Relaxed structures: TiSn3O8

One point defect at a time was put into TiSn3O8: Sn vacancy (site 1 of 2); Sn vacancy (site 2 of 2); H interstitial. The perfect cell has 24 atoms. Its lattice was held, and the atoms relaxed.

A neutral Sn vacancy (site 1 of 2) in TiSn3O8 (Cmmm), 24-atom cell, spin-polarized, relaxed in PBEsol (VASP):
23
Lattice="6.678 0 0 0 0 -6.6881 3.339 6.3167 3.3441" pbc="T T T"
O 6.667 1.644 -5.541
O 3.278 1.638 -4.62
Ti 3.672 3 -3.356
O 5.419 3.19 -3.346
O 8.412 3.531 -3.276
Sn 6.704 4.708 -3.335
Sn 3.32 6.263 -3.335
O 5.371 6.299 -3.339
O 3.384 1.615 -2.059
O 3.38 4.605 -2.097
O 6.662 4.662 -1.276
O 6.647 1.658 -1.107
O 8.467 6.125 -0.357
O 4.618 0.021 -0.022
Sn 3.316 1.617 0.007
O 1.964 3.162 -0.015
O 4.651 3.2 0.014
Sn 3.256 4.755 -0.01
Sn 6.475 6.304 0.035
Ti 6.647 3.158 0.073
O 4.502 6.302 0.074
O 6.675 4.655 1.314
O 3.301 4.631 2.071

A neutral Sn vacancy (site 2 of 2) in TiSn3O8 (Cmmm), 24-atom cell, spin-polarized, relaxed in PBEsol (VASP):
{"group": "Immm", "cell": {"a": 6.678, "b": 6.688, "c": 12.633}, "sites": [["O", "4e", 0.1858, 0, 0], ["O", "4f", 0.1941, 0, 0.5], ["O", "8l", 0, 0.2999, 0.3542], ["O", "8l", 0, 0.309, 0.1287], ["O", "8m", 0.2031, 0, 0.2518], ["Sn", "2d", 0, 0.5, 0], ["Sn", "4i", 0, 0, 0.1291], ["Sn", "4i", 0, 0, 0.3761], ["Ti", "4j", 0, 0.5, 0.2572]]}

A neutral H interstitial in TiSn3O8 (Cmmm), 24-atom cell, spin-polarized, relaxed in PBEsol (VASP):
25
Lattice="6.678 0 0 0 0 -6.6881 3.339 6.3167 3.3441" pbc="T T T"
O 2 0.002 -6.633
O 6.515 1.66 -5.507
O 3.349 1.636 -4.576
Sn 6.542 1.603 -3.464
O 7.947 3.136 -3.486
Ti 3.25 3.259 -3.475
Sn 6.608 4.7 -3.405
O 5.21 3.15 -3.314
O 3.182 4.685 -2.159
O 2.941 1.632 -2.03
H 1.94 1.687 -1.898
O 6.821 1.658 -1.394
O 6.683 4.643 -1.346
O 4.572 0.006 -0.162
O 4.63 3.142 -0.159
Sn 6.629 0.024 -0.091
Ti 6.628 3.157 -0.068
Sn 3.255 4.7 -0.11
O 4.529 6.314 -0.149
Sn 6.575 6.255 -0.069
O 1.935 3.136 0.036
O 8.617 6.312 0.042
Sn 3.324 1.6 0.094
O 6.533 4.64 1.22
O 3.328 4.673 1.973
